Relaxed structures: MgCu2SnTe4

A uniaxial stress strained MgCu2SnTe4 along [001]. Positive strain is tensile. The atoms and the rest of the lattice relaxed, so that the only stress is the imposed one.

MgCu2SnTe4 (I-4), relaxed in SCAN (VASP):
{"group": "I-4", "cell": {"a": 6.187, "c": 12.335}, "sites": [["Cu", "2a", 0, 0, 0], ["Cu", "2d", 0, 0.5, 0.75], ["Mg", "2c", 0, 0.5, 0.25], ["Sn", "2b", 0, 0, 0.5], ["Te", "8g", 0.217, 0.7514, 0.8729]]}

MgCu2SnTe4 (I-4), -0.5% uniaxial strain along [001], relaxed in PBEsol (GPAW):
{"group": "I-4", "cell": {"a": 6.173, "c": 12.259}, "sites": [["Cu", "2a", 0, 0, 0], ["Cu", "2d", 0, 0.5, 0.75], ["Mg", "2c", 0, 0.5, 0.25], ["Sn", "2b", 0, 0, 0.5], ["Te", "8g", 0.2163, 0.7511, 0.8731]]}

MgCu2SnTe4 (I-4), -1% uniaxial strain along [001], relaxed in PBEsol (GPAW):
{"group": "I-4", "cell": {"a": 6.186, "c": 12.198}, "sites": [["Cu", "2a", 0, 0, 0], ["Cu", "2d", 0, 0.5, 0.75], ["Mg", "2c", 0, 0.5, 0.25], ["Sn", "2b", 0, 0, 0.5], ["Te", "8g", 0.2164, 0.7511, 0.873]]}

MgCu2SnTe4 (I-4), -1.5% uniaxial strain along [001], relaxed in PBEsol (GPAW):
{"group": "I-4", "cell": {"a": 6.198, "c": 12.136}, "sites": [["Cu", "2a", 0, 0, 0], ["Cu", "2d", 0, 0.5, 0.75], ["Mg", "2c", 0, 0.5, 0.25], ["Sn", "2b", 0, 0, 0.5], ["Te", "8g", 0.2165, 0.751, 0.8729]]}

MgCu2SnTe4 (I-4), -1.5% uniaxial strain along [001], relaxed in SCAN (VASP):
{"group": "I-4", "cell": {"a": 6.223, "c": 12.152}, "sites": [["Cu", "2a", 0, 0, 0], ["Cu", "2d", 0, 0.5, 0.75], ["Mg", "2c", 0, 0.5, 0.25], ["Sn", "2b", 0, 0, 0.5], ["Te", "8g", 0.2172, 0.7512, 0.8726]]}

MgCu2SnTe4 (I-4), -1.5% uniaxial strain along [001], other dimensions held, relaxed in PBEsol (GPAW):
{"group": "I-4", "cell": {"a": 6.161, "c": 12.136}, "sites": [["Cu", "2a", 0, 0, 0], ["Cu", "2d", 0, 0.5, 0.75], ["Mg", "2c", 0, 0.5, 0.25], ["Sn", "2b", 0, 0, 0.5], ["Te", "8g", 0.2164, 0.7514, 0.8729]]}
